Relaxed structures from a DFT study of B on Hf's site in HfO2 (P21/c)

They can include metastable forms and reference structures, such as a clean host or a free molecule. Learned potentials proposed many of the starting structures, and made any amorphous part.

A periodic cell (1 B, 23 Hf and 48 O atoms, charge +2, atomic moments summing to 0.9 μB), relaxed in HSE06:
72
Lattice="5.9776 -5.1817 -5.2301 5.9776 5.1817 -5.2301 3.3847 0 10.4407" pbc="T T T"
O 8.494 0.879 -7.059
Hf 10.18 -0.195 -6.768
Hf 7.334 2.383 -6.319
O 8.971 -1.797 -5.894
O 10.844 1.291 -5.326
O 6.25 -1.212 -5.17
O 11.359 -1.211 -5.158
O 6.383 3.962 -4.854
O 8.101 1.633 -4.494
Hf 9.744 2.769 -4.166
Hf 9.958 -2.265 -4.142
Hf 6.889 0.207 -3.729
Hf 12.058 0.282 -3.727
B 6.953 4.37 -3.564
O 7.038 -4.409 -3.359
O 8.586 -0.977 -3.398
O 10.461 1.344 -2.748
O 5.338 1.359 -2.739
O 5.155 -3.763 -2.614
O 5.794 -1.284 -2.545
O 10.974 -1.295 -2.539
O 5.967 3.873 -2.54
O 7.634 -4.155 -2.109
O 7.69 0.924 -1.881
O 12.811 1.008 -1.922
O 2.489 0.928 -1.797
Hf 4.179 -0.181 -1.564
Hf 9.361 -0.199 -1.561
Hf 14.482 -0.107 -1.528
Hf 6.351 -2.693 -1.096
Hf 6.511 2.344 -1.102
O 3.048 -1.688 -0.772
O 8.121 -1.647 -0.823
O 8.128 3.569 -0.737
O 4.887 1.29 -0.137
O 10.017 1.282 -0.143
O 5.352 -1.25 0.094
O 10.48 -1.238 0.065
O 7.274 -3.547 0.592
O 12.367 1.674 0.717
O 7.217 1.708 0.755
Hf 8.889 -2.338 0.985
Hf 8.902 2.855 1.106
Hf 6.01 0.242 1.488
Hf 11.143 0.25 1.484
O 7.665 -0.918 1.813
O 2.362 -1.104 1.914
O 12.829 -0.941 1.9
O 7.729 4.318 1.857
O 9.589 -3.808 2.359
O 4.405 1.351 2.411
O 9.595 1.36 2.457
O 10.001 -1.283 2.644
O 4.825 -1.292 2.697
O 10.032 3.898 2.789
O 6.767 0.953 3.333
Hf 3.376 -0.233 3.683
Hf 8.444 -0.167 3.662
Hf 10.606 -2.712 3.944
Hf 5.591 -2.783 4.134
Hf 5.626 2.414 4.127
O 7.237 -1.598 4.445
O 7.368 3.561 4.479
O 9.14 -3.721 4.912
O 4.038 1.274 4.998
O 9.128 1.311 5.074
O 4.483 -1.24 5.342
O 6.345 1.722 5.975
Hf 8.087 -2.371 6.238
Hf 8.049 2.815 6.304
Hf 5.173 0.226 6.717
O 6.85 -0.883 7.043

A periodic cell (1 B, 23 Hf and 48 O atoms, charge +1), relaxed in HSE06:
72
Lattice="5.9776 -5.1817 -5.2301 5.9776 5.1817 -5.2301 3.3847 0 10.4407" pbc="T T T"
O 8.442 0.779 -7.039
Hf 10.259 -0.236 -6.838
Hf 7.383 2.25 -6.39
Hf 7.341 -2.819 -6.314
O 8.993 -1.743 -5.989
O 10.811 1.267 -5.292
O 6.188 -1.306 -5.096
O 11.334 -1.247 -5.134
O 6.07 5.05 -5.049
O 8.092 -3.554 -4.383
O 7.983 1.818 -4.404
Hf 9.827 -2.33 -4.155
Hf 9.74 2.81 -4.159
Hf 6.856 0.197 -3.713
Hf 11.938 0.232 -3.745
O 8.597 -0.871 -3.443
O 5.268 1.225 -2.759
O 10.389 1.344 -2.744
O 5.121 -3.758 -2.577
O 5.799 -1.318 -2.499
O 10.915 -1.323 -2.504
O 5.636 3.667 -2.479
O 7.712 -4.235 -2.106
O 7.608 0.866 -1.853
O 12.705 0.912 -1.903
O 2.51 0.875 -1.819
Hf 14.366 -0.197 -1.656
Hf 9.302 -0.232 -1.551
Hf 4.212 -0.228 -1.518
Hf 6.378 -2.826 -1.145
Hf 6.423 2.345 -1.131
O 3.025 -1.747 -0.802
O 8.128 -1.73 -0.825
O 8.143 3.472 -0.846
O 9.962 1.225 -0.143
O 4.872 1.252 -0.126
O 5.346 -1.283 0.113
O 10.449 -1.302 0.092
O 7.241 -3.6 0.635
O 7.184 1.669 0.774
O 12.263 1.663 0.791
Hf 8.87 -2.408 1.034
Hf 8.866 2.755 1.082
Hf 6.008 0.204 1.519
Hf 11.076 0.162 1.494
O 2.681 -0.606 1.72
O 7.678 -0.958 1.832
O 12.744 -0.942 1.824
B 2.034 0.617 1.79
O 7.666 4.245 1.776
O 9.549 -3.89 2.454
O 9.535 1.27 2.454
O 4.483 1.361 2.493
O 10.005 -1.394 2.727
O 4.857 -1.336 2.757
O 9.993 3.787 2.792
O 6.762 0.852 3.408
Hf 8.448 -0.274 3.702
Hf 3.405 -0.25 3.771
Hf 5.604 2.365 4.125
Hf 5.557 -2.83 4.157
O 7.265 -1.749 4.457
O 7.398 3.423 4.467
O 9.03 -3.936 5.044
O 4.045 1.226 5.085
O 9.154 1.308 5.084
O 4.463 -1.294 5.384
O 6.301 1.687 6.04
Hf 8.004 -2.423 6.389
Hf 7.939 2.764 6.382
Hf 5.135 0.175 6.78
O 6.817 -0.935 7.076

A periodic cell (1 B, 23 Hf and 48 O atoms, charge -1), relaxed in HSE06:
72
Lattice="5.9776 -5.1817 -5.2301 5.9776 5.1817 -5.2301 3.3847 0 10.4407" pbc="T T T"
O 8.396 0.827 -7.011
Hf 10.181 -0.214 -6.796
Hf 7.25 -2.853 -6.314
Hf 7.251 2.405 -6.3
O 8.965 -1.738 -5.962
O 10.814 1.273 -5.268
O 6.111 3.804 -5.259
O 6.218 -1.296 -5.094
O 11.327 -1.242 -5.089
O 8.088 -3.583 -4.382
O 8.011 1.784 -4.375
Hf 9.803 -2.312 -4.157
Hf 9.74 2.799 -4.173
Hf 6.846 0.203 -3.719
Hf 11.982 0.223 -3.688
O 8.581 -0.877 -3.415
O 5.302 1.271 -2.759
O 10.405 1.344 -2.723
O 5.12 -3.755 -2.56
O 5.827 -1.322 -2.506
O 10.879 -1.314 -2.492
O 5.609 3.718 -2.418
O 7.729 -4.219 -2.093
O 12.751 0.93 -1.883
O 2.513 0.867 -1.822
O 7.613 0.883 -1.828
Hf 4.215 -0.236 -1.554
Hf 9.296 -0.222 -1.527
Hf 14.475 -0.223 -1.511
Hf 6.37 -2.825 -1.136
Hf 6.406 2.367 -1.129
O 3.036 -1.735 -0.795
O 8.121 -1.728 -0.821
O 8.134 3.511 -0.836
O 4.875 1.255 -0.135
O 9.967 1.253 -0.127
O 5.355 -1.276 0.097
O 10.406 -1.271 0.129
O 7.236 -3.593 0.644
O 7.183 1.704 0.774
O 12.28 1.673 0.776
Hf 8.871 -2.398 1.053
Hf 8.881 2.807 1.082
Hf 6.01 0.231 1.505
Hf 11.087 0.21 1.546
O 2.669 -0.615 1.739
O 7.665 -0.94 1.813
O 12.755 -0.898 1.827
B 2.06 0.623 1.814
O 7.695 4.263 1.836
O 9.588 -3.875 2.425
O 9.499 1.334 2.476
O 4.461 1.355 2.473
O 9.974 -1.372 2.737
O 4.863 -1.337 2.729
O 10.046 3.842 2.673
O 6.754 0.891 3.375
Hf 8.441 -0.252 3.714
Hf 3.429 -0.245 3.767
Hf 5.582 -2.836 4.149
Hf 5.594 2.387 4.144
O 7.22 -1.67 4.453
O 7.172 3.569 4.457
O 9.015 -3.813 4.95
O 4.024 1.242 5.078
O 9.119 1.195 5.097
O 4.482 -1.268 5.338
O 6.347 1.697 5.99
Hf 8.077 -2.484 6.318
Hf 8.067 2.872 6.309
Hf 5.193 0.205 6.744
O 6.868 -0.926 7.048

A periodic cell (1 B, 23 Hf and 48 O atoms, atomic moments summing to 0.9 μB), relaxed in HSE06:
72
Lattice="5.9776 -5.1817 -5.2301 5.9776 5.1817 -5.2301 3.3847 0 10.4407" pbc="T T T"
O 8.409 0.829 -7.023
Hf 10.199 -0.213 -6.796
Hf 7.271 -2.832 -6.315
Hf 7.269 2.335 -6.338
O 8.976 -1.731 -5.964
O 10.802 1.281 -5.278
O 6.217 -1.294 -5.097
O 11.329 -1.233 -5.102
O 8.093 -3.568 -4.376
O 7.982 1.798 -4.387
Hf 9.815 -2.314 -4.159
Hf 9.724 2.806 -4.17
Hf 4.61 2.794 -4.028
Hf 6.85 0.191 -3.716
Hf 11.963 0.238 -3.716
O 8.599 -0.867 -3.422
O 5.288 1.245 -2.744
O 10.398 1.351 -2.728
O 5.127 -3.765 -2.568
O 5.821 -1.326 -2.506
O 10.915 -1.314 -2.49
O 5.612 3.697 -2.421
O 7.732 -4.205 -2.088
O 12.731 0.928 -1.889
O 2.511 0.875 -1.829
O 7.613 0.878 -1.831
Hf 14.456 -0.121 -1.593
Hf 4.203 -0.246 -1.543
Hf 9.307 -0.216 -1.537
Hf 6.374 -2.819 -1.141
Hf 6.419 2.352 -1.114
O 2.99 -1.723 -0.786
O 8.13 -1.717 -0.825
O 8.134 3.5 -0.834
O 4.875 1.251 -0.13
O 9.961 1.25 -0.124
O 5.334 -1.28 0.095
O 10.445 -1.278 0.107
O 7.233 -3.576 0.643
O 7.177 1.709 0.788
O 12.284 1.657 0.768
Hf 8.873 -2.385 1.034
Hf 8.87 2.808 1.09
Hf 6.004 0.223 1.505
Hf 11.079 0.201 1.526
O 2.646 -0.606 1.735
O 7.667 -0.938 1.809
O 12.744 -0.92 1.834
B 2.061 0.643 1.82
O 7.697 4.301 1.799
O 9.583 -3.872 2.407
O 9.511 1.323 2.472
O 4.471 1.364 2.482
O 9.979 -1.371 2.728
O 4.849 -1.33 2.729
O 10.029 3.84 2.706
O 6.753 0.879 3.383
Hf 8.438 -0.264 3.713
Hf 3.414 -0.246 3.766
Hf 5.593 2.364 4.124
Hf 5.563 -2.824 4.155
O 7.345 3.504 4.436
O 7.218 -1.681 4.452
O 9.034 -3.811 4.94
O 4.04 1.242 5.063
O 9.121 1.2 5.097
O 9.372 3.816 5.201
O 4.473 -1.275 5.348
O 6.321 1.696 5.994
Hf 8.074 -2.487 6.316
Hf 5.186 0.182 6.75
O 6.859 -0.939 7.054

A periodic cell (1 B, 23 Hf and 48 O atoms, atomic moments summing to 0.9 μB), relaxed in HSE06:
72
Lattice="5.9776 -5.1817 -5.2301 5.9776 5.1817 -5.2301 3.3847 0 10.4407" pbc="T T T"
O 8.548 0.882 -7.089
Hf 10.216 -0.342 -6.761
Hf 7.301 -2.825 -6.351
Hf 7.406 2.318 -6.371
O 8.961 -1.743 -5.92
O 10.922 1.221 -5.513
O 6.164 -1.156 -5.117
O 11.262 -1.31 -5.018
O 6.104 4.506 -4.825
O 7.654 -3.721 -4.471
O 8.111 1.686 -4.462
B 6.344 -4.435 -4.325
Hf 9.88 2.699 -4.256
Hf 9.734 -2.425 -4.084
Hf 4.712 2.878 -4.09
Hf 6.891 0.225 -3.709
Hf 12.018 0.187 -3.721
O 8.527 -0.989 -3.363
O 5.534 -3.99 -3.119
O 5.327 1.224 -2.76
O 10.43 1.278 -2.807
O 5.745 -1.412 -2.514
O 10.888 -1.36 -2.482
O 5.624 3.636 -2.343
O 2.544 0.917 -1.836
O 7.641 0.853 -1.833
O 12.7 0.864 -1.829
O 7.71 -4.317 -1.626
Hf 4.231 -0.236 -1.528
Hf 9.349 -0.241 -1.531
Hf 14.43 -0.187 -1.518
Hf 6.54 -2.863 -1.179
Hf 6.457 2.307 -1.054
O 3.053 -1.72 -0.786
O 8.173 -1.706 -0.769
O 8.139 3.43 -0.775
O 9.988 1.253 -0.152
O 4.84 1.236 -0.094
O 5.398 -1.269 0.083
O 10.476 -1.253 0.119
O 7.149 -3.429 0.843
O 7.185 1.677 0.823
O 12.293 1.705 0.771
Hf 8.879 -2.365 1.094
Hf 8.89 2.797 1.098
Hf 5.976 0.19 1.539
Hf 11.126 0.203 1.497
O 3.002 -0.892 1.847
O 7.712 -0.872 1.842
O 7.726 4.292 1.825
O 12.769 -0.946 1.857
O 9.57 -3.858 2.462
O 4.45 1.335 2.527
O 9.591 1.312 2.464
O 4.935 -1.356 2.72
O 10.011 -1.327 2.726
O 10.012 3.832 2.828
O 6.77 0.908 3.4
Hf 8.458 -0.181 3.69
Hf 3.314 -0.186 3.782
Hf 5.574 -2.816 4.143
Hf 5.619 2.376 4.174
O 7.222 -1.64 4.438
O 7.354 3.484 4.463
O 8.958 -3.714 4.933
O 4.077 1.279 5.14
O 9.188 1.41 5.079
O 4.462 -1.26 5.399
O 6.395 1.711 6.028
Hf 8.009 -2.324 6.284
Hf 5.173 0.248 6.755
O 6.809 -0.909 7.077

A periodic cell (24 Hf and 48 O atoms), relaxed in DD-RSH-CAM:
72
Lattice="5.9776 -5.1817 -5.2301 5.9776 5.1817 -5.2301 3.3847 0 10.4407" pbc="T T T"
O 8.505 0.903 -7.077
Hf 10.191 -0.218 -6.76
Hf 7.314 -2.813 -6.316
Hf 7.314 2.369 -6.316
O 8.998 -1.687 -5.997
O 10.869 1.259 -5.371
O 6.189 -1.256 -5.102
O 11.313 -1.252 -5.105
O 6.189 3.926 -5.102
O 8.078 -3.489 -4.461
O 8.078 1.692 -4.461
Hf 9.759 -2.365 -4.149
Hf 9.759 2.817 -4.149
Hf 6.877 0.225 -3.706
Hf 11.995 0.221 -3.711
O 8.558 -0.899 -3.394
O 5.324 -3.844 -2.75
O 5.324 1.338 -2.75
O 10.448 1.335 -2.753
O 5.768 -1.332 -2.484
O 10.87 -1.335 -2.496
O 5.768 3.85 -2.483
O 7.64 -4.277 -1.858
O 7.64 0.905 -1.858
O 12.76 0.899 -1.856
O 2.528 0.903 -1.847
Hf 4.213 -0.218 -1.53
Hf 9.322 -0.221 -1.539
Hf 14.44 -0.225 -1.543
Hf 6.446 -2.81 -1.094
Hf 6.446 2.371 -1.094
O 3.02 -1.687 -0.767
O 8.132 -1.689 -0.778
O 8.132 3.492 -0.778
O 4.891 1.259 -0.141
O 10.005 1.252 -0.144
O 5.335 -1.252 0.125
O 10.449 -1.259 0.121
O 12.32 1.687 0.748
O 7.208 -3.493 0.759
O 7.208 1.689 0.758
Hf 8.894 -2.371 1.075
Hf 8.894 2.81 1.075
Hf 0.9 0.225 1.524
Hf 6.018 0.221 1.519
Hf 11.127 0.218 1.511
O 2.58 -0.899 1.837
O 7.7 -0.905 1.839
O 12.812 -0.903 1.828
O 7.7 4.277 1.839
O 9.572 -3.85 2.464
O 4.47 1.335 2.477
O 9.572 1.332 2.464
O 4.892 -1.335 2.734
O 10.016 -1.338 2.731
O 10.016 3.844 2.731
O 6.782 0.899 3.374
Hf 3.345 -0.221 3.691
Hf 8.463 -0.225 3.687
Hf 5.581 -2.817 4.129
Hf 5.581 2.365 4.129
O 7.262 -1.693 4.441
O 7.262 3.489 4.441
O 9.151 -3.926 5.083
O 4.027 1.252 5.086
O 9.151 1.256 5.083
O 4.471 -1.259 5.352
O 6.342 1.687 5.978
Hf 8.026 -2.369 6.297
Hf 8.026 2.813 6.297
Hf 5.149 0.218 6.741
O 6.835 -0.903 7.058

A periodic cell (1 B, 23 Hf and 48 O atoms, charge +3), relaxed in DD-RSH-CAM:
72
Lattice="5.9776 -5.1817 -5.2301 5.9776 5.1817 -5.2301 3.3847 0 10.4407" pbc="T T T"
O 8.58 0.916 -7.1
Hf 10.147 -0.272 -6.731
Hf 7.349 2.379 -6.34
O 8.965 -1.757 -5.891
O 10.854 1.336 -5.4
O 6.224 -1.203 -5.181
O 11.344 -1.19 -5.144
O 6.384 3.87 -4.835
O 8.121 1.601 -4.517
Hf 9.736 2.769 -4.184
Hf 9.967 -2.257 -4.122
Hf 6.903 0.193 -3.74
Hf 12.062 0.305 -3.743
B 6.931 4.136 -3.571
O 8.575 -1.005 -3.383
O 6.792 -4.34 -3.169
O 5.347 1.292 -2.764
O 10.474 1.354 -2.778
O 5.515 -3.936 -2.724
O 5.728 -1.359 -2.555
O 5.971 3.769 -2.551
O 10.967 -1.286 -2.531
O 7.605 -4.093 -2.046
O 7.691 0.904 -1.903
O 12.801 1.029 -1.928
O 2.497 0.955 -1.812
Hf 4.161 -0.174 -1.581
Hf 9.379 -0.189 -1.562
Hf 14.438 -0.102 -1.541
Hf 6.532 2.298 -1.091
Hf 6.393 -2.607 -1.017
O 3.035 -1.67 -0.761
O 8.129 -1.591 -0.774
O 8.127 3.555 -0.736
O 10.054 1.284 -0.169
O 4.902 1.312 -0.148
O 5.334 -1.211 0.117
O 10.492 -1.235 0.078
O 7.263 -3.48 0.649
O 12.393 1.683 0.698
O 7.238 1.697 0.754
Hf 8.907 -2.304 1.018
Hf 8.899 2.868 1.112
Hf 6.015 0.259 1.503
Hf 11.182 0.256 1.47
O 7.671 -0.9 1.842
O 2.309 -1.086 1.903
O 12.862 -0.953 1.91
O 7.71 4.329 1.853
O 9.597 -3.786 2.36
O 4.416 1.362 2.404
O 9.648 1.367 2.439
O 4.776 -1.284 2.709
O 10.019 -1.261 2.653
O 9.99 3.91 2.802
O 6.776 0.978 3.327
Hf 8.452 -0.142 3.646
Hf 3.343 -0.225 3.695
Hf 10.599 -2.718 3.933
Hf 5.579 -2.77 4.115
Hf 5.614 2.413 4.123
O 7.225 -1.56 4.453
O 7.362 3.568 4.496
O 9.152 -3.733 4.912
O 4.028 1.28 4.988
O 9.152 1.313 5.049
O 4.456 -1.225 5.353
O 6.334 1.699 5.951
Hf 8.058 -2.315 6.173
Hf 8.023 2.76 6.29
Hf 5.152 0.23 6.713
O 6.809 -0.884 7.046

A periodic cell (1 B, 23 Hf and 48 O atoms, charge +2, atomic moments summing to 0.9 μB), relaxed in DD-RSH-CAM:
72
Lattice="5.9776 -5.1817 -5.2301 5.9776 5.1817 -5.2301 3.3847 0 10.4407" pbc="T T T"
O 8.51 0.897 -7.084
Hf 10.177 -0.204 -6.765
Hf 7.341 2.38 -6.319
O 8.955 -1.78 -5.89
O 10.851 1.303 -5.338
O 6.219 -1.211 -5.166
O 11.347 -1.199 -5.15
O 6.378 3.94 -4.817
O 8.122 1.603 -4.515
Hf 9.739 2.765 -4.165
Hf 9.964 -2.251 -4.144
Hf 6.892 0.205 -3.736
Hf 12.059 0.289 -3.729
B 6.949 4.353 -3.534
O 8.589 -0.976 -3.398
O 7.01 -4.448 -3.335
O 5.355 1.355 -2.758
O 10.48 1.351 -2.755
O 5.169 -3.771 -2.62
O 5.79 -1.289 -2.542
O 10.967 -1.294 -2.525
O 5.939 3.863 -2.516
O 7.624 -4.166 -2.104
O 7.691 0.916 -1.896
O 12.821 1.033 -1.937
O 2.501 0.939 -1.813
Hf 4.18 -0.185 -1.568
Hf 9.36 -0.207 -1.564
Hf 14.467 -0.102 -1.531
Hf 6.358 -2.695 -1.095
Hf 6.524 2.334 -1.106
O 3.041 -1.673 -0.754
O 8.126 -1.65 -0.825
O 8.128 3.573 -0.715
O 4.903 1.294 -0.158
O 10.034 1.273 -0.159
O 5.351 -1.246 0.101
O 10.473 -1.24 0.077
O 7.286 -3.554 0.582
O 7.226 1.698 0.741
O 12.368 1.676 0.698
Hf 8.884 -2.33 0.986
Hf 8.895 2.862 1.114
Hf 6.015 0.248 1.483
Hf 11.146 0.257 1.48
O 7.668 -0.915 1.822
O 2.338 -1.15 1.95
O 12.834 -0.94 1.905
O 7.708 4.308 1.873
O 9.608 -3.798 2.343
O 4.419 1.359 2.387
O 9.608 1.369 2.443
O 4.8 -1.287 2.709
O 9.997 -1.269 2.653
O 10.005 3.907 2.808
O 6.772 0.964 3.32
Hf 3.366 -0.234 3.695
Hf 8.439 -0.168 3.661
Hf 10.605 -2.71 3.929
Hf 5.587 -2.781 4.128
Hf 5.634 2.411 4.128
O 7.219 -1.574 4.46
O 7.372 3.574 4.495
O 9.145 -3.719 4.898
O 4.065 1.271 4.985
O 9.15 1.314 5.059
O 4.467 -1.236 5.364
O 6.36 1.708 5.957
Hf 8.077 -2.365 6.228
Hf 8.052 2.817 6.306
Hf 5.179 0.232 6.712
O 6.838 -0.897 7.061

A periodic cell (1 B, 23 Hf and 48 O atoms, charge +1), relaxed in DD-RSH-CAM:
72
Lattice="5.9776 -5.1817 -5.2301 5.9776 5.1817 -5.2301 3.3847 0 10.4407" pbc="T T T"
O 8.442 0.787 -7.063
Hf 10.242 -0.234 -6.831
Hf 7.387 2.249 -6.387
Hf 7.357 -2.816 -6.318
O 8.977 -1.72 -5.958
O 10.82 1.28 -5.291
O 6.16 -1.308 -5.087
O 11.318 -1.23 -5.124
O 6.048 5.09 -5.076
O 8.119 -3.569 -4.398
O 8.012 1.794 -4.416
Hf 9.74 2.817 -4.158
Hf 9.832 -2.319 -4.149
Hf 6.864 0.199 -3.714
Hf 11.94 0.244 -3.747
O 8.58 -0.899 -3.416
O 5.289 1.21 -2.768
O 10.404 1.35 -2.749
O 5.113 -3.76 -2.567
O 5.797 -1.324 -2.485
O 10.904 -1.316 -2.494
O 5.591 3.651 -2.466
O 7.74 -4.191 -2.127
O 7.626 0.889 -1.875
O 12.716 0.935 -1.923
O 2.529 0.901 -1.847
Hf 14.361 -0.193 -1.658
Hf 4.214 -0.233 -1.516
Hf 9.297 -0.241 -1.548
Hf 6.377 -2.825 -1.141
Hf 6.423 2.338 -1.134
O 3.014 -1.728 -0.778
O 8.109 -1.705 -0.797
O 8.121 3.488 -0.835
O 9.978 1.212 -0.149
O 4.886 1.254 -0.144
O 5.338 -1.278 0.123
O 10.438 -1.323 0.106
O 7.253 -3.623 0.614
O 12.277 1.636 0.769
O 7.19 1.655 0.752
Hf 8.865 -2.414 1.034
Hf 8.859 2.755 1.089
Hf 6.019 0.211 1.518
Hf 11.071 0.159 1.487
O 2.69 -0.586 1.741
O 12.713 -0.975 1.844
B 2.061 0.645 1.796
O 7.657 4.229 1.79
O 7.678 -0.978 1.851
O 9.556 -3.911 2.431
O 9.541 1.256 2.44
O 4.523 1.375 2.479
O 9.994 -1.405 2.746
O 4.838 -1.339 2.767
O 9.979 3.777 2.8
O 6.792 0.873 3.382
Hf 8.446 -0.285 3.705
Hf 3.394 -0.259 3.774
Hf 5.612 2.356 4.115
Hf 5.557 -2.837 4.155
O 7.231 -1.718 4.477
O 7.402 3.428 4.489
O 9.044 -3.904 5.024
O 4.059 1.214 5.062
O 9.184 1.311 5.084
O 4.439 -1.305 5.398
O 6.305 1.647 6.011
Hf 7.993 -2.418 6.393
Hf 7.915 2.748 6.386
Hf 5.133 0.166 6.775
O 6.809 -0.952 7.1

A periodic cell (1 B, 23 Hf and 48 O atoms, atomic moments summing to 0.9 μB), relaxed in DD-RSH-CAM:
72
Lattice="5.9776 -5.1817 -5.2301 5.9776 5.1817 -5.2301 3.3847 0 10.4407" pbc="T T T"
O 8.558 0.878 -7.098
Hf 10.196 -0.359 -6.735
Hf 7.308 -2.839 -6.36
Hf 7.415 2.307 -6.381
O 8.947 -1.737 -5.901
O 10.939 1.229 -5.528
O 6.143 -1.139 -5.108
O 11.226 -1.296 -4.997
O 6.07 4.53 -4.829
O 7.638 -3.731 -4.513
O 8.134 1.657 -4.49
B 6.317 -4.409 -4.355
Hf 9.893 2.685 -4.258
Hf 9.735 -2.422 -4.072
Hf 4.71 2.892 -4.08
Hf 6.894 0.233 -3.715
Hf 12.033 0.189 -3.722
O 8.505 -1.019 -3.341
O 5.542 -3.968 -3.157
O 5.347 1.218 -2.764
O 10.451 1.255 -2.831
O 5.735 -1.41 -2.495
O 10.867 -1.374 -2.461
O 5.605 3.634 -2.318
O 2.55 0.914 -1.85
O 7.665 0.883 -1.862
O 12.723 0.892 -1.85
O 7.754 -4.265 -1.682
Hf 4.234 -0.24 -1.527
Hf 9.346 -0.245 -1.528
Hf 14.429 -0.189 -1.509
Hf 6.558 -2.862 -1.184
Hf 6.462 2.299 -1.054
O 3.047 -1.714 -0.774
O 8.159 -1.672 -0.733
O 8.109 3.468 -0.734
O 10.009 1.253 -0.175
O 4.853 1.238 -0.107
O 5.385 -1.268 0.1
O 10.468 -1.249 0.136
O 7.186 -3.468 0.812
O 7.2 1.653 0.807
O 12.303 1.697 0.756
Hf 8.882 -2.359 1.105
Hf 8.888 2.8 1.106
Hf 5.984 0.19 1.54
Hf 11.138 0.208 1.489
O 2.956 -0.953 1.876
O 12.763 -0.954 1.88
O 7.693 -0.899 1.874
O 7.705 4.258 1.863
O 9.59 -3.864 2.445
O 9.61 1.301 2.446
O 4.466 1.319 2.509
O 4.909 -1.372 2.727
O 9.995 -1.336 2.736
O 9.993 3.817 2.843
O 6.783 0.923 3.391
Hf 8.459 -0.187 3.695
Hf 3.316 -0.189 3.787
Hf 5.588 -2.819 4.137
Hf 5.628 2.374 4.175
O 7.209 -1.616 4.461
O 7.331 3.515 4.495
O 8.951 -3.697 4.91
O 4.097 1.278 5.119
O 9.201 1.43 5.074
O 4.442 -1.253 5.411
O 6.404 1.713 6.02
Hf 8.013 -2.317 6.285
Hf 5.185 0.255 6.744
O 6.805 -0.909 7.091

A periodic cell (1 B, 23 Hf and 48 O atoms, charge -1), relaxed in DD-RSH-CAM:
72
Lattice="5.9776 -5.1817 -5.2301 5.9776 5.1817 -5.2301 3.3847 0 10.4407" pbc="T T T"
O 8.386 0.831 -7.027
Hf 10.16 -0.209 -6.797
Hf 7.257 -2.858 -6.317
Hf 7.252 2.403 -6.296
O 8.956 -1.725 -5.946
O 10.815 1.291 -5.267
O 6.079 3.775 -5.27
O 6.206 -1.314 -5.079
O 11.309 -1.222 -5.084
O 8.12 -3.601 -4.395
O 8.017 1.785 -4.386
Hf 9.804 -2.303 -4.154
Hf 9.74 2.81 -4.172
Hf 6.848 0.202 -3.723
Hf 11.981 0.234 -3.688
O 8.567 -0.89 -3.401
O 5.315 1.257 -2.77
O 10.424 1.35 -2.727
O 5.118 -3.761 -2.557
O 5.824 -1.326 -2.495
O 10.858 -1.31 -2.485
O 5.564 3.694 -2.411
O 7.754 -4.184 -2.111
O 7.625 0.901 -1.851
O 12.757 0.932 -1.89
O 2.53 0.883 -1.842
Hf 4.217 -0.239 -1.554
Hf 9.285 -0.228 -1.525
Hf 14.465 -0.233 -1.511
Hf 6.365 -2.823 -1.135
Hf 6.409 2.358 -1.135
O 3.027 -1.715 -0.774
O 8.097 -1.71 -0.803
O 8.126 3.522 -0.829
O 4.896 1.255 -0.154
O 9.978 1.247 -0.134
O 5.349 -1.272 0.107
O 10.378 -1.276 0.141
O 7.243 -3.614 0.627
O 7.195 1.697 0.757
O 12.282 1.658 0.761
Hf 8.863 -2.397 1.054
Hf 8.88 2.812 1.084
Hf 6.024 0.242 1.505
Hf 11.08 0.215 1.539
O 7.671 -0.944 1.828
O 12.748 -0.888 1.829
O 2.676 -0.597 1.76
B 2.078 0.645 1.819
O 7.693 4.255 1.852
O 9.606 -3.874 2.41
O 9.504 1.336 2.464
O 4.502 1.37 2.461
O 4.849 -1.342 2.74
O 10.041 3.845 2.683
O 9.971 -1.377 2.756
O 6.776 0.9 3.371
Hf 8.444 -0.266 3.722
Hf 3.426 -0.25 3.767
Hf 5.583 -2.846 4.146
Hf 5.595 2.382 4.138
O 7.223 -1.682 4.459
O 7.144 3.592 4.479
O 9.034 -3.823 4.944
O 4.041 1.235 5.065
O 9.148 1.174 5.09
O 4.471 -1.268 5.349
O 6.349 1.688 5.975
Hf 8.071 -2.49 6.314
Hf 8.04 2.87 6.313
Hf 5.198 0.203 6.746
O 6.871 -0.939 7.059

A periodic cell (1 B, 23 Hf and 48 O atoms, atomic moments summing to 0.9 μB), relaxed in DD-RSH-CAM:
72
Lattice="5.9776 -5.1817 -5.2301 5.9776 5.1817 -5.2301 3.3847 0 10.4407" pbc="T T T"
O 8.407 0.834 -7.039
Hf 10.184 -0.211 -6.794
Hf 7.274 -2.838 -6.321
Hf 7.283 2.326 -6.342
O 8.962 -1.718 -5.947
O 10.807 1.291 -5.279
O 6.003 3.832 -5.213
O 6.2 -1.3 -5.087
O 11.309 -1.216 -5.095
O 8.12 -3.588 -4.394
O 7.999 1.792 -4.4
Hf 9.813 -2.304 -4.157
Hf 9.727 2.814 -4.17
Hf 6.851 0.194 -3.723
Hf 11.961 0.246 -3.719
O 8.579 -0.887 -3.406
O 5.298 1.237 -2.761
O 10.412 1.356 -2.734
O 5.124 -3.768 -2.566
O 5.818 -1.327 -2.496
O 10.895 -1.306 -2.482
O 5.573 3.682 -2.408
O 7.757 -4.173 -2.107
O 7.624 0.901 -1.86
O 12.737 0.942 -1.904
O 2.526 0.889 -1.85
Hf 14.438 -0.129 -1.588
Hf 4.207 -0.249 -1.545
Hf 9.294 -0.223 -1.536
Hf 6.368 -2.817 -1.141
Hf 6.421 2.347 -1.12
O 2.991 -1.712 -0.77
O 8.108 -1.699 -0.804
O 8.122 3.514 -0.823
O 9.972 1.243 -0.135
O 4.892 1.252 -0.148
O 5.329 -1.275 0.109
O 10.424 -1.281 0.12
O 7.242 -3.601 0.62
O 12.286 1.642 0.752
O 7.19 1.693 0.766
Hf 8.866 -2.391 1.033
Hf 8.863 2.809 1.095
Hf 6.017 0.229 1.505
Hf 11.07 0.206 1.52
O 7.671 -0.949 1.827
O 12.725 -0.925 1.844
O 2.653 -0.596 1.76
B 2.077 0.661 1.823
O 7.681 4.284 1.824
O 9.589 -3.885 2.395
O 9.517 1.322 2.458
O 4.507 1.377 2.468
O 9.973 -1.381 2.741
O 4.833 -1.332 2.744
O 10.011 3.833 2.721
O 6.778 0.891 3.371
Hf 8.44 -0.275 3.718
Hf 3.411 -0.249 3.774
Hf 5.606 2.366 4.117
Hf 5.562 -2.829 4.152
O 7.212 -1.682 4.463
O 7.335 3.507 4.46
O 9.046 -3.806 4.928
O 4.058 1.236 5.05
O 9.153 1.196 5.083
O 4.457 -1.28 5.366
O 6.329 1.681 5.982
Hf 8.067 -2.488 6.314
Hf 7.973 2.801 6.411
Hf 5.185 0.179 6.75
O 6.857 -0.95 7.065
